Relaxed structures: YAlGe

In YAlGe, every Al atom was replaced by Mg, Sn or Tl. Each began in the structure of YAlGe, and the atoms and the lattice relaxed within its symmetry.

YSnGe (Cmcm), relaxed in PBE (GPAW):
{"group": "Cmcm", "cell": {"a": 4.434, "b": 10.363, "c": 6.241}, "sites": [["Ge", "4c", 0, 0.3732, 0.25], ["Sn", "4a", 0, 0, 0], ["Y", "4c", 0, 0.3213, 0.75]]}

YSnGe (Cmcm), held on the lattice of YAlGe, relaxed in PBE (GPAW):
{"group": "Cmcm", "cell": {"a": 4.07, "b": 10.46, "c": 5.782}, "sites": [["Ge", "4c", 0, 0.3604, 0.25], ["Sn", "4a", 0, 0, 0], ["Y", "4c", 0, 0.3288, 0.75]]}
